Crystal record: HfTiS4 (P21)

The starting structure is that of TiO2 (P2_1/c), with half of the Ti replaced by Hf and O replaced by S in one ordered arrangement.

Method
HSE06: hybrid DFT (VASP), gave the structure
r2SCAN: meta-GGA DFT (VASP), relaxed for itself
SevenNet-l3i5: machine-learned potential, relaxed for itself

Computing times, on virtual CPUs of a shared Intel Xeon server
Method | k-points | One run
HSE06 (VASP) | 2×2×2 | 7.7 min on 4 CPUs
r2SCAN (VASP) | 5×4×4 | 4.6 min on 2 CPUs
SCAN+rVV10 (VASP) | 5×4×4 | 3.5 min on 4 CPUs
HSE12 (VASP) | 3×2×2 | 3.4 min on 8 CPUs
SevenNet-l3i5 | n/a | under 1 s on 1 CPU
One run is the wall time to compute the 12-atom cell from scratch, at fixed geometry with those k-points, plus any analysis of its bands, orbitals and charges, which differs between methods. Semilocal runs correct the energies, forces and stresses of HSE06 (VASP) for a coarse k-mesh, and a single run's time leaves them out.

The formation energy's elemental references include the S8 molecule. The HSE06 k-mesh is coarse, which can put its gap about 0.1 eV off.

Structure
Monoclinic, P21 (No. 4), with a = 5.943 Å, b = 6.165 Å, c = 6.210 Å, β = 99.0°
S 2a (0.570, 0.230, 0.268), 2a (0.428, 0.766, 0.254), 2a (0.087, 0.362, 0.087), 2a (0.074, 0.153, 0.576)
Ti 2a (0.283, 0.433, 0.455)
Hf 2a (0.295, 0.056, 0.952)

Hf has 7 S at 2.47 to 2.63 Å; Ti has 7 S at 2.32 to 2.62 Å.

Properties
Property | HSE06 | r2SCAN | SevenNet-l3i5
Band gap (eV) | 1.12 | 0.60 | n/a
Formation energy (eV/atom) | −1.437 | −1.527 | −1.289
Volume per atom (Å³) | 18.73 | 19.00 | 18.63
Bulk modulus (GPa) | n/a | n/a | 65
Harmonic-mean electron mass (m_e) | n/a | 0.771 | n/a
Harmonic-mean hole mass (m_e) | n/a | 0.43 | n/a

In HSE06 the gap is indirect; the valence edge is mainly S p; the conduction edge is mainly Ti d. PBEsol in the program VASP disagrees on the band gap, giving 0.18 eV. Local-orbital LDA in the program GPAW disagrees on the band gap, giving 0.25 eV.

Stability
At 0 K, PBEsol in the program VASP finds no imaginary vibration at the zone centre.